Orthorhombic Hf2ZrFe from first principles

This crystal was built from Zr3Fe (Cmcm) by replacing 66.7% of the Zr by Hf in an ordered pattern.

r2SCAN: meta-GGA DFT (VASP), gave the structure
PBEsol: plane-wave DFT (GPAW), relaxed for itself
SevenNet-0: machine-learned potential, relaxed for itself

Computing times, on virtual CPUs of a shared Intel Xeon server
Method | k-points | One run
r2SCAN (VASP) | 12×12×4 | not given
r2SCAN (GPAW) | 12×12×4 | 7.9 min on 8 CPUs
PBEsol (GPAW) | 12×12×4 | 2.7 min on 8 CPUs
SevenNet-0 | n/a | under 1 s on 1 CPU
One run is the wall time to compute the 8-atom cell from scratch, at fixed geometry with those k-points, plus any analysis of its bands, orbitals and charges, which differs between methods.

The properties listed below are for a state with no moment on Fe. The density of states is a broadened average over interpolated bands, and can be 20% or more from the value at the Fermi level itself.

The crystal is orthorhombic (Cmc21). Its primitive cell in extended XYZ format, in Å:
8
Lattice="1.6072 -5.4109 0 1.6072 5.4109 0 0 0 8.883" pbc="T T T"
Fe 1.607 2.87 2.22
Fe 1.607 -2.87 6.662
Hf 1.607 -4.573 2.215
Hf 1.607 4.573 6.657
Hf 1.607 -1.488 0.55
Hf 1.607 1.488 4.991
Zr 1.607 1.481 8.339
Zr 1.607 -1.481 3.897

At 0 K, SevenNet-0 finds no imaginary vibration in a supercell of 64 atoms. Its r2SCAN energy of mixing from Zr3Fe and Hf3Fe in the Cmcm structure is +8 meV/atom.

Method | Formation energy (eV/atom) | Volume per atom (Å³) | Bulk modulus (GPa) | Density of states within 0.4 eV of E_F (states/eV per atom)
r2SCAN | 0.001 | 19.31 | n/a | 1.13
PBEsol | −0.154 | 18.81 | n/a | 1.19
SevenNet-0 | −0.166 | 19.65 | 99 | n/a

It has no band gap in r2SCAN, and the states at the Fermi level are mainly Hf d and Fe d.